Relaxed structures: Na3InCl6

In Na3InCl6, one Cl atom in 18 was replaced by Se, Br or Te. All runs used one cell of 30 atoms, in which the atoms and the lattice relaxed.

Na3InCl6 (R-3), relaxed in HSE06 (VASP):
{"group": "R-3", "cell": {"a": 7.052, "c": 17.919}, "sites": [["Cl", "18f", 0.0249, 0.3005, 0.5837], ["In", "3b", 0, 0, 0.5], ["Na", "3a", 0, 0, 0], ["Na", "6c", 0, 0, 0.2965]]}

Se substituting for Cl in Na3InCl6 (R-3), 1 in 18, spin-polarized, relaxed in HSE06 (VASP):
30
Lattice="-3.5271 6.1236 -0.0129 7.0875 0.0192 0.0084 -0.0208 0.0249 -18.0162" pbc="T T T"
Na 3.505 2.076 -17.373
Cl 2.002 4.268 -16.564
Cl -1.186 5.808 -16.556
Cl -0.943 2.293 -16.503
In -0.019 4.143 -15.052
Cl 1.139 2.433 -13.562
Cl 0.897 5.991 -13.606
Cl -1.992 4.077 -13.464
Na 6.965 0.099 -12.737
Na 3.608 2.141 -12.162
Na 0.166 3.884 -11.311
Cl 5.901 1.662 -10.551
Cl 2.762 4.295 -10.588
Se 2.234 0.128 -10.408
In -3.494 6.113 -9.005
Cl 1.51 5.998 -7.57
Cl 0.872 1.861 -7.441
Cl -2.456 4.42 -7.369
Na 3.525 2.048 -6.6
Na -0.015 4.094 -6
Na 3.535 6.14 -5.335
Cl 2.641 0.223 -4.485
Cl 5.556 2.201 -4.477
Cl 2.356 3.756 -4.457
In 3.52 2.063 -2.987
Cl 4.666 0.379 -1.475
Cl 1.485 1.899 -1.482
Cl 4.413 3.892 -1.478
Na -0.017 4.099 -0.695
Na 7.056 0.038 -0.001

Se substituting for Cl in Na3InCl6 (R-3), 1 in 18, spin-polarized, relaxed in PBEsol (GPAW):
30
Lattice="-3.5117 6.0925 -0.0347 7.0559 0.0187 0.0262 -0.0665 0.0634 -17.6453" pbc="T T T"
Na 3.434 2.096 -16.993
Cl 1.944 4.292 -16.266
Cl -1.001 2.325 -16.151
Cl -1.257 5.82 -16.228
In -0.053 4.183 -14.738
Cl 0.889 6.051 -13.364
Cl 1.103 2.481 -13.266
Cl -1.973 4.149 -13.082
Na 6.906 0.166 -12.457
Na 3.548 2.166 -11.959
Na 0.12 3.826 -10.957
Cl 2.709 4.237 -10.37
Se 2.17 0.15 -10.284
Cl 5.755 1.639 -10.299
In -3.496 6.072 -8.864
Cl 1.508 5.948 -7.377
Cl 0.875 1.873 -7.33
Cl -2.424 4.407 -7.237
Na 3.513 2.042 -6.512
Na -0.014 4.076 -5.901
Na 3.519 6.113 -5.211
Cl 2.634 0.219 -4.418
Cl 5.541 2.213 -4.4
Cl 2.329 3.739 -4.387
In 3.501 2.057 -2.929
Cl 4.651 0.381 -1.423
Cl 1.465 1.874 -1.439
Cl 4.378 3.887 -1.427
Na -0.029 4.078 -0.715
Na 7.012 0.046 0.026

Se substituting for Cl in Na3InCl6 (R-3), 1 in 18, spin-polarized, relaxed in r2SCAN (VASP):
30
Lattice="-3.4838 6.0561 -0.0092 7.0052 0.0217 0.0028 -0.0064 0.0218 -17.9283" pbc="T T T"
Na 3.488 2.057 -17.321
Cl 2.033 4.229 -16.482
Cl -1.165 5.765 -16.475
Cl -0.919 2.243 -16.432
In 0.005 4.092 -14.98
Cl 1.162 2.368 -13.502
Cl 0.909 5.935 -13.52
Cl -1.974 4.018 -13.391
Na 6.903 0.09 -12.643
Na 3.565 2.12 -12.1
Na 0.161 3.834 -11.309
Cl 5.807 1.666 -10.503
Cl 2.72 4.222 -10.538
Se 2.236 0.126 -10.362
In -3.449 6.043 -8.958
Cl 1.466 5.93 -7.522
Cl 0.872 1.863 -7.404
Cl -2.414 4.345 -7.328
Na 3.478 2.02 -6.541
Na -0.011 4.055 -5.982
Na 3.499 6.079 -5.343
Cl 2.604 0.197 -4.467
Cl 5.524 2.19 -4.465
Cl 2.313 3.74 -4.442
In 3.485 2.046 -2.977
Cl 4.639 0.362 -1.466
Cl 1.45 1.877 -1.468
Cl 4.375 3.883 -1.47
Na -0.01 4.066 -0.663
Na 6.982 0.042 0

Br substituting for Cl in Na3InCl6 (R-3), 1 in 18, relaxed in HSE06 (VASP) (doubtful: two programs disagree under PBEsol):
30
Lattice="-3.5372 6.1099 0.0139 7.0891 0.0085 -0.0355 0.0894 0.0113 -17.9786" pbc="T T T"
Na 3.648 2.058 -17.356
Cl -0.789 2.26 -16.502
Cl 2.142 4.239 -16.517
Cl -1.041 5.779 -16.508
In 0.112 4.096 -15.017
Cl 1.245 2.394 -13.514
Cl -1.917 3.965 -13.499
Cl 1.013 5.918 -13.514
Na 0.088 0.011 -12.63
Na 3.683 2.102 -12.114
Na 0.148 4.001 -11.372
Cl 6.002 1.691 -10.538
Cl 2.755 4.284 -10.524
Br 2.23 0.194 -10.399
In 3.551 6.118 -8.968
Cl 1.501 5.957 -7.505
Cl 0.844 1.841 -7.419
Cl -2.427 4.42 -7.403
Na 3.515 2.026 -6.67
Na -0.017 4.082 -5.973
Na 3.533 6.115 -5.322
Cl 2.645 0.206 -4.502
Cl 5.56 2.193 -4.518
Cl 2.373 3.73 -4.494
In 3.537 2.045 -3.013
Cl 4.694 0.363 -1.512
Cl 1.511 1.889 -1.499
Cl 4.433 3.881 -1.514
Na 0.003 4.079 -0.686
Na 0.003 0.004 -0.014

Br substituting for Cl in Na3InCl6 (R-3), 1 in 18, relaxed in PBEsol (GPAW) (doubtful: two programs disagree under PBEsol):
30
Lattice="-3.5108 6.0699 0.0141 7.0386 0.0098 -0.0372 0.0943 0.0132 -17.7225" pbc="T T T"
Na 3.627 2.046 -17.106
Cl -0.774 2.237 -16.281
Cl 2.142 4.224 -16.295
Cl -1.038 5.746 -16.286
In 0.118 4.071 -14.804
Cl 1.253 2.373 -13.313
Cl -1.904 3.936 -13.294
Cl 1.006 5.888 -13.304
Na 0.095 0.014 -12.457
Na 3.66 2.092 -11.95
Na 0.15 3.976 -11.199
Cl 5.945 1.681 -10.403
Cl 2.75 4.243 -10.389
Br 2.233 0.212 -10.249
In 3.53 6.079 -8.843
Cl 1.482 5.906 -7.392
Cl 0.83 1.84 -7.299
Cl -2.397 4.389 -7.283
Na 3.491 2.012 -6.588
Na -0.015 4.061 -5.89
Na 3.507 6.077 -5.238
Cl 2.632 0.195 -4.452
Cl 5.529 2.194 -4.47
Cl 2.342 3.709 -4.442
In 3.513 2.034 -2.972
Cl 4.678 0.361 -1.482
Cl 1.494 1.864 -1.465
Cl 4.396 3.869 -1.481
Na 0.006 4.053 -0.691
Na 0.004 0.004 -0.005

Br substituting for Cl in Na3InCl6 (R-3), 1 in 18, relaxed in r2SCAN (VASP) (doubtful: two programs disagree under PBEsol):
30
Lattice="-3.4947 6.0398 0.0136 7.008 0.0107 -0.0338 0.0844 0.0095 -17.9077" pbc="T T T"
Na 3.595 2.038 -17.318
Cl 2.135 4.203 -16.459
Cl -0.797 2.211 -16.447
Cl -1.057 5.738 -16.443
In 0.104 4.048 -14.96
Cl 1.243 2.337 -13.465
Cl 1.006 5.868 -13.453
Cl -1.928 3.908 -13.445
Na -3.41 6.043 -12.54
Na 3.635 2.07 -12.059
Na 0.145 3.947 -11.368
Cl 5.914 1.69 -10.496
Cl 2.711 4.205 -10.482
Br 2.232 0.185 -10.358
In 3.513 6.044 -8.93
Cl 1.463 5.879 -7.463
Cl 0.843 1.842 -7.385
Cl -2.376 4.346 -7.367
Na 3.482 1.997 -6.619
Na -0.004 4.039 -5.934
Na 3.505 6.048 -5.323
Cl 2.609 0.181 -4.483
Cl 5.526 2.176 -4.501
Cl 2.334 3.713 -4.48
In 3.497 2.029 -2.999
Cl 4.655 0.347 -1.499
Cl 1.465 1.873 -1.489
Cl 4.389 3.871 -1.504
Na -0.003 4.049 -0.655
Na 0.001 0.01 -0.023

Te substituting for Cl in Na3InCl6 (R-3), 1 in 18, spin-polarized, relaxed in HSE06 (VASP):
30
Lattice="-3.5221 6.1347 0.0044 7.1304 0.0494 -0.0304 0.0769 0.0316 -18.0902" pbc="T T T"
Na 3.642 2.102 -17.475
Cl 2.134 4.294 -16.663
Cl -1.058 5.837 -16.658
Cl -0.827 2.321 -16.59
In 0.113 4.176 -15.151
Cl 1.259 2.443 -13.667
Cl 1.035 6.034 -13.725
Cl -1.86 4.124 -13.559
Na 7.089 0.124 -12.877
Na 3.784 2.245 -12.35
Na 0.372 3.741 -11.357
Cl 6.007 1.678 -10.667
Cl 2.912 4.336 -10.675
Te 2.461 0.157 -10.383
In -3.472 6.128 -8.981
Cl 1.542 6.054 -7.636
Cl 0.835 1.883 -7.386
Cl -2.499 4.422 -7.298
Na 3.516 2.081 -6.605
Na -0.031 4.119 -5.993
Na 3.569 6.188 -5.33
Cl 2.653 0.247 -4.5
Cl 5.565 2.23 -4.498
Cl 2.36 3.794 -4.453
In 3.536 2.09 -3.003
Cl 4.69 0.402 -1.496
Cl 1.505 1.913 -1.492
Cl 4.443 3.919 -1.497
Na -0.004 4.121 -0.721
Na 7.101 0.064 -0.043

Te substituting for Cl in Na3InCl6 (R-3), 1 in 18, spin-polarized, relaxed in PBEsol (GPAW):
30
Lattice="-3.4841 6.1045 0.0082 7.0625 0.0544 -0.0316 0.0807 0.0222 -17.7825" pbc="T T T"
Na 3.61 2.078 -17.163
Cl 2.137 4.276 -16.399
Cl -1.052 5.802 -16.376
Cl -0.814 2.298 -16.31
In 0.132 4.15 -14.887
Cl 1.054 6.002 -13.47
Cl 1.278 2.407 -13.43
Cl -1.801 4.11 -13.261
Na 7.054 0.124 -12.635
Na 3.755 2.223 -12.177
Na 0.381 3.695 -11.123
Cl 5.92 1.651 -10.496
Cl 2.924 4.281 -10.501
Te 2.486 0.164 -10.202
In -3.417 6.086 -8.837
Cl 1.486 6.006 -7.537
Cl 0.797 1.875 -7.251
Cl 4.575 4.455 -7.172
Na 3.469 2.06 -6.53
Na -0.025 4.123 -5.918
Na 7.006 0.06 -5.209
Cl 5.515 2.249 -4.451
Cl 2.628 0.245 -4.442
Cl 2.304 3.788 -4.387
In 3.498 2.092 -2.958
Cl 4.66 0.408 -1.466
Cl 1.477 1.894 -1.452
Cl 4.392 3.92 -1.46
Na -0.002 4.11 -0.73
Na 7.029 0.077 -0.039

Te substituting for Cl in Na3InCl6 (R-3), 1 in 18, spin-polarized, relaxed in r2SCAN (VASP):
30
Lattice="-3.4832 6.0672 0.0136 7.0594 0.0532 -0.0404 0.1019 0.0188 -18.0033" pbc="T T T"
Na 3.632 2.072 -17.424
Cl 2.171 4.25 -16.593
Cl -1.036 5.785 -16.574
Cl -0.796 2.265 -16.518
In 0.151 4.124 -15.08
Cl 1.307 2.377 -13.614
Cl 1.074 5.979 -13.647
Cl -1.812 4.067 -13.472
Na 7.062 0.123 -12.783
Na 3.776 2.222 -12.29
Na 0.396 3.694 -11.354
Cl 5.946 1.689 -10.615
Cl 2.901 4.274 -10.636
Te 2.487 0.151 -10.329
In -3.415 6.059 -8.926
Cl 1.506 5.977 -7.587
Cl 0.832 1.877 -7.336
Cl 4.593 4.391 -7.291
Na 3.484 2.033 -6.55
Na -0.036 4.079 -5.961
Na 3.52 6.117 -5.33
Cl 2.608 0.218 -4.482
Cl 5.531 2.213 -4.487
Cl 2.314 3.772 -4.441
In 3.497 2.069 -2.994
Cl 4.655 0.377 -1.492
Cl 1.465 1.889 -1.48
Cl 4.407 3.904 -1.493
Na -0.007 4.071 -0.678
Na 7.027 0.066 -0.072
